Relaxed structures: In5AlN5As

One point defect at a time was put into In5AlN5As: In vacancy (site 1 of 5); In vacancy (site 3 of 5); O interstitial. The perfect cell has 24 atoms. Its lattice was held, and the atoms relaxed.

A neutral In vacancy (site 1 of 5) in In5AlN5As (P1), 24-atom cell, relaxed in r2SCAN:
23
Lattice="-0.0006 -7.0649 -0.0008 -2.0865 3.5329 5.8937 -7.3234 1.7649 -5.9003" pbc="T T T"
N -7.232 1.762 -3.757
N -7.23 -1.757 -3.313
In -5.144 -5.297 -2.941
In -5.134 -1.773 -2.856
N -2.505 -3.524 -0.736
N -2.373 -0.008 -0.702
N -4.944 1.75 -0.725
As -8.474 3.018 -0.688
N -4.987 -1.755 -0.636
As -8.52 0.542 -0.582
Al -3.155 -5.241 -0.08
Al -3.168 -1.828 -0.041
In -5.974 -3.563 0.066
In -5.978 0.03 0.096
In -0.385 -0.048 0.067
N -3.123 -1.76 1.942
N -3.138 1.764 1.909
N -6.186 3.521 2.239
N -6.18 0.007 2.251
In -1.057 -5.268 2.617
In -1.057 -1.779 2.708
In -4.123 -3.533 2.895
In -4.11 0.004 2.998

A neutral In vacancy (site 1 of 5) in In5AlN5As (P1), 24-atom cell, relaxed in PBEsol:
23
Lattice="-0.0003 -7.0175 -0.0004 -2.0921 3.509 5.8862 -7.3209 1.7538 -5.8853" pbc="T T T"
N -7.234 1.749 -3.733
N -7.22 -1.739 -3.349
In -5.148 -5.26 -2.932
In -5.134 -1.761 -2.85
N -2.489 -3.502 -0.738
N -2.376 -0.011 -0.697
N -4.948 1.737 -0.725
As -8.463 3.014 -0.701
N -4.989 -1.741 -0.637
As -8.545 0.541 -0.532
Al -3.151 -5.213 -0.081
Al -3.162 -1.811 -0.039
In -5.973 -3.537 0.074
In -0.387 -0.072 0.072
In -5.991 0.029 0.099
N -3.144 1.752 1.911
N -3.123 -1.748 1.952
N -6.188 3.499 2.24
N -6.18 0.007 2.252
In -1.062 -5.225 2.595
In -1.066 -1.765 2.734
In -4.128 -3.509 2.9
In -4.11 0.003 2.996

A neutral In vacancy (site 3 of 5) in In5AlN5As (P1), 24-atom cell, relaxed in r2SCAN:
23
Lattice="-0.0006 -7.0649 -0.0008 -2.0865 3.5329 5.8937 -7.3234 1.7649 -5.9003" pbc="T T T"
N -7.354 -1.789 -3.685
N -7.342 1.792 -3.663
In -5.242 -1.795 -2.9
In -5.248 1.794 -2.896
N -2.364 -3.532 -0.727
N -4.949 -1.801 -0.686
As -8.225 -0.016 -0.748
N -4.952 1.809 -0.685
As -8.131 3.56 -0.713
N -2.453 0.006 -0.438
Al -3.172 -5.297 -0.1
Al -3.172 -1.761 -0.093
In -0.411 -3.502 0.129
In -5.797 0.004 0.147
In -0.453 -0.019 0.139
In -5.669 -3.528 0.412
N -3.101 -1.634 1.787
N -3.114 1.592 1.779
N -6.229 -0.002 2.265
N -6.443 3.533 2.338
In -1.227 -5.283 2.687
In -1.184 -1.778 2.659
In -4.151 -0.024 2.884

A neutral In vacancy (site 3 of 5) in In5AlN5As (P1), 24-atom cell, relaxed in PBEsol:
23
Lattice="-0.0003 -7.0175 -0.0004 -2.0921 3.509 5.8862 -7.3209 1.7538 -5.8853" pbc="T T T"
N -7.36 -1.778 -3.674
N -7.351 1.782 -3.637
In -5.258 -1.788 -2.893
In -5.262 1.787 -2.887
N -2.352 -3.508 -0.731
N -4.948 -1.791 -0.69
As -8.211 -0.028 -0.739
N -4.949 1.797 -0.687
As -8.098 3.551 -0.701
N -2.44 0.004 -0.45
Al -3.159 -5.262 -0.102
Al -3.161 -1.749 -0.1
In -0.397 -3.472 0.12
In -0.455 -0.025 0.147
In -5.79 0.003 0.157
In -5.639 -3.505 0.436
N -3.123 -1.633 1.792
N -3.138 1.597 1.789
N -6.237 -0.003 2.267
N -6.466 3.509 2.332
In -1.252 -5.246 2.686
In -1.207 -1.769 2.655
In -4.16 -0.022 2.886

A neutral O interstitial in In5AlN5As (P1), 24-atom cell, relaxed in r2SCAN:
25
Lattice="-0.0006 -7.0649 -0.0008 -2.0865 3.5329 5.8937 -7.3234 1.7649 -5.9003" pbc="T T T"
N -7.303 -1.865 -3.71
N -7.347 1.747 -3.675
In -5.277 1.8 -2.87
In -5.257 -1.731 -2.842
O -2.22 -2.579 -0.861
As -8.119 -0.385 -0.905
N -2.059 -4.086 -0.815
As -8.304 3.394 -0.704
N -5.006 -1.675 -0.627
N -2.441 0.108 -0.598
N -4.983 1.851 -0.641
Al -3.289 -1.498 0.032
Al -3.232 1.73 0.022
In -0.114 -3.901 0.1
In -0.441 -0.116 0.133
In -5.926 -3.441 0.196
In -5.946 0.112 0.215
N -3.219 -1.788 1.925
N -3.245 1.782 1.976
N -6.266 3.571 2.339
N -6.259 0.037 2.354
In -1.13 -1.839 2.555
In -1.18 1.73 2.721
In -4.168 -0.035 2.901
In -4.217 3.536 3.012

A neutral O interstitial in In5AlN5As (P1), 24-atom cell, relaxed in PBEsol:
25
Lattice="-0.0003 -7.0175 -0.0004 -2.0921 3.509 5.8862 -7.3209 1.7538 -5.8853" pbc="T T T"
N -7.293 -1.868 -3.73
N -7.358 1.734 -3.641
In -5.284 1.799 -2.866
In -5.265 -1.709 -2.84
As -8.068 -0.516 -0.926
N -2.044 -4.014 -0.809
O -2.173 -2.529 -0.821
As -8.322 3.357 -0.677
N -5.012 -1.651 -0.632
N -2.452 0.13 -0.605
N -4.986 1.867 -0.646
Al -3.299 -1.475 0.041
Al -3.23 1.752 0.028
In -0.068 -3.972 0.069
In -5.94 -3.396 0.2
In -0.481 -0.128 0.158
In -5.942 0.143 0.223
N -3.23 -1.779 1.934
N -3.256 1.778 1.986
N -6.276 3.558 2.338
N -6.263 0.048 2.354
In -1.141 -1.848 2.534
In -1.195 1.725 2.73
In -4.174 -0.037 2.898
In -4.232 3.515 3.017
